Crystal record: Ag2Cu2AlInGa2Se4Te4 (C2)

Ag2Cu2AlInGa2Se4Te4 was built from AgCuGa2Se2Te2 (C2) by making a 1 + 1 superlattice of Ga and Al (010) planes (on the ordered crystal's own axes), then replacing 50% of the Al by In in an ordered pattern.

VASP relaxed the cell in HSE06, with PBE PAW potentials (Al, Cu, Ga_d, Se, Ag, In_d, Te_GW), a 500 eV cutoff, Gaussian smearing of 0.02 eV, 25% exact exchange screened at 0.2 1/Å, and energies, forces and stresses corrected to twice the k-points along each axis by r2SCAN's change. A copy was also relaxed with r2SCAN (VASP).

Computing times, on virtual CPUs of a shared AMD EPYC server
Method | k-points | One run
HSE06 (VASP) | 2×2×2 | not given
r2SCAN (VASP) | 4×4×3 | not given
TASK (GPAW) | 4×4×3 | 10 min on 8 CPUs
PBE0 (VASP) | 2×2×2 | not given
One run is the wall time to compute the 16-atom cell from scratch, at fixed geometry with those k-points, plus any analysis of its bands, orbitals and charges, which differs between methods. Semilocal runs correct the energies, forces and stresses of HSE06 (VASP) for a coarse k-mesh, and a single run's time leaves them out.

Spin-orbit coupling is left out of the properties listed below, though the crystal holds Te. The HSE06 k-mesh is coarse, which can put its gap about 0.05 eV off.

Monoclinic, C2 (No. 5), with a = 8.601 Å, b = 11.819 Å, c = 8.533 Å, β = 90.9°
Cu 4c (0.247, 0.2700, 0.746)
In 2a (0, 0.5002, 0)
Al 2b (0, 0.0009, 1/2)
Ga 4c (0.254, 0.2644, 0.253)
Se 4c (0.270, 0.3816, 0.494), 4c (0.246, 0.3709, 0.005)
Ag 2a (0, 0.0004, 0), 2b (0, 0.4916, 1/2)
Te 4c (0.007, 0.6437, 0.256), 4c (0.001, 0.1405, 0.740)

Method | Band gap (eV) | Formation energy (eV/atom) | Volume per atom (Å³)
HSE06 | 1.24 | −0.515 | 27.11
r2SCAN | 0.62 | −0.455 | 26.81

In HSE06 the gap is direct in this ordered cell. PBE0 typically makes a semiconductor's gap 0.5 eV too wide. The hybrid PBE0 in the program VASP disagrees on the band gap, giving 1.89 eV. PBEsol in the program GPAW disagrees on the band gap, giving 0.17 eV.

At 0 K, PBEsol in the program GPAW finds no imaginary vibration at the zone centre. Its HSE06 energy of mixing from AgCuAlGaSe2Te2 and AgCuInGaSe2Te2 in the C2 structure is +4 meV/atom.